Computed properties of Ag2PbGeO4 (P-3m1)

The starting structure is that of CuAlO2 (P6_3/mmc), with Cu replaced by Ag and Al replaced by equal parts of Pb and Ge in one ordered arrangement.

Method
We optimised the atoms and lattice with plane-wave LDA, keeping the symmetry. For comparison we relaxed it with the machine-learned potential SevenNet-l3i5 and r2SCAN.

Computing times, on virtual CPUs of a shared Intel Xeon (Granite Rapids) server
Method | k-points | One run
LDA | 14×14×3 | 60 s on 1 CPU
r2SCAN | 14×14×3 | 40 s on 1 CPU
SevenNet-l3i5 | n/a | under 1 s on 1 CPU
One run is the wall time to compute the 8-atom cell from scratch, at fixed geometry with those k-points, plus any analysis of its bands, orbitals and charges, which differs between methods.

A machine-learned potential finds that this structure, once disturbed, distorts and gains at least 154 meV per atom. The density of states is a broadened average over interpolated bands, and can be 20% or more from the value at the Fermi level itself. The k-mesh alone can make changes of about 3% in the density of states, so its trend here is hardly resolved.

Properties
Property | LDA | SevenNet-l3i5 | r2SCAN
Formation energy (eV/atom) | −0.790 | −0.649 | −0.642
Volume per atom (Å³) | 14.55 | 15.59 | 15.25
Bulk modulus (GPa) | 108 | 95 | n/a
Density of states at E_F (states/eV per atom) | 0.37 | n/a | 0.37
Shear modulus (GPa) | 25 | 20 | n/a
Highest phonon at Γ (cm⁻¹) | 544 | 560 | n/a

It has no band gap in LDA.

Stability
At 0 K, LDA finds no imaginary vibration at the zone centre, though SevenNet-l3i5 finds it unstable, with imaginary vibration in a supercell of 32 atoms (down to 82i cm⁻¹).

Structure
The crystal is trigonal, P-3m1 (No. 164), with a = 3.256 Å, c = 12.678 Å. Its sites are O 2d (1/3, 2/3, 0.3943), 2d (1/3, 2/3, 0.0734); Ge 1a (0, 0, 0); Ag 2d (1/3, 2/3, 0.2365); Pb 1b (0, 0, 1/2).